Crystal record: Mg2Zr4CN (P-3m1)

The starting structure is a calculated one from the Open Quantum Materials Database.

Our DFT code relaxed the cell in r2SCAN, with our DFT code's soft PAW datasets, plane waves to 500 eV, Gaussian smearing of 0.1 eV. That geometry also served for LDA+SOC (GPAW). A copy was also relaxed with PBEsol (our DFT code) and the machine-learned potential SevenNet-l3i5.

Computing times, on virtual CPUs of a shared AMD EPYC server
Method | k-points | One run
r2SCAN (our DFT code) | 13×13×3 | 74 s on 1 CPU
r2SCAN (VASP) | 13×13×3 | not given
PBEsol (our DFT code) | 13×13×3 | 38 s on 1 CPU
LDA+SOC (GPAW) | 13×13×3 | not given
MS-B86bl (VASP) | 13×13×3 | not given
r2SCAN+rVV10 (VASP) | 13×13×3 | not given
HISS (our DFT code) | 12×12×3 | 49 s on 8 CPUs
HSE06 (our DFT code) | 12×12×3 | 46 s on 8 CPUs
SevenNet-l3i5 | n/a | under 1 s on 1 CPU
One run is the wall time to compute the 8-atom cell from scratch, at fixed geometry with those k-points, plus any analysis of its bands, orbitals and charges, which differs between methods.

The formation energy's elemental references include diamond-cubic C. The density of states is a broadened average over interpolated bands, and can be 20% or more from the value at the Fermi level itself. The k-mesh alone can make changes of about 3% in the density of states, so its trend here is hardly resolved.

Property | r2SCAN | PBEsol | LDA+SOC | SevenNet-l3i5
Formation energy (eV/atom) | −0.776 | −0.742 | n/a | −0.687
Bulk modulus (GPa) | n/a | 99 | n/a | 64
Density of states within 0.4 eV of E_F (states/eV per atom) | 0.61 | 0.70 | 0.72 | n/a
Shear modulus (GPa) | n/a | 44 | n/a | 34

The hybrid HISS in our DFT code disagrees on the shear modulus, giving 65 GPa.

At 0 K, PBEsol finds no imaginary vibration at the zone centre.

Trigonal, P-3m1 (No. 164), with a = 3.319 Å, c = 15.641 Å
C 1a (0, 0, 0)
N 1b (0, 0, 1/2)
Mg 2d (2/3, 1/3, 0.2533)
Zr 2d (1/3, 2/3, 0.4228), 2d (1/3, 2/3, 0.0798)